Crystal record: MgSnCS (R3m)

MgSnCS was modelled from MgSnCSe (R3m; itself made from InP by substitution) by replacing Se by S.

We optimised the atoms and lattice with plane-wave PBEsol in VASP, keeping the symmetry. For comparison we relaxed it with the machine-learned potential PET-MAD-S 1.6.

Computing times, on virtual CPUs of a shared server
Method | k-points | One run
PBEsol (VASP) | 11×11×11 | 90 s on 1 CPU
PET-MAD-S 1.6 | n/a | under 1 s on 1 CPU
One run is the wall time to compute the 4-atom cell from scratch, at fixed geometry with those k-points, plus any analysis of its bands, orbitals and charges, which differs between methods.

The formation energy's elemental references include diamond-cubic C and the S8 molecule.

The crystal is trigonal (R3m). Its primitive cell in extended XYZ format, in Å:
4
Lattice="1.8923 0 3.2776 3.7846 0 0 -1.8923 6.4918 1.0925" pbc="T T T"
C 1.892 2.485 3.278
Mg 3.785 2.867 2.185
S 0 5.529 2.185
Sn 1.892 0.479 3.278

Mg has 3 C at 2.22 and 1 S at 2.66 Å; Sn has 1 C at 2.01 and 3 S at 2.62 Å.

Method | Formation energy (eV/atom) | Volume per atom (Å³) | Bulk modulus (GPa)
PBEsol | 0.363 | 20.13 | n/a
PET-MAD-S 1.6 | 0.260 | 20.53 | 55

It has no band gap in PBEsol. Local-orbital PBEsol in the program CP2K has no result, as it failed a test of convergence.

At 0 K, PET-MAD-S 1.6 finds no imaginary vibration in a supercell of 32 atoms. In PBEsol it is unstable against its elements.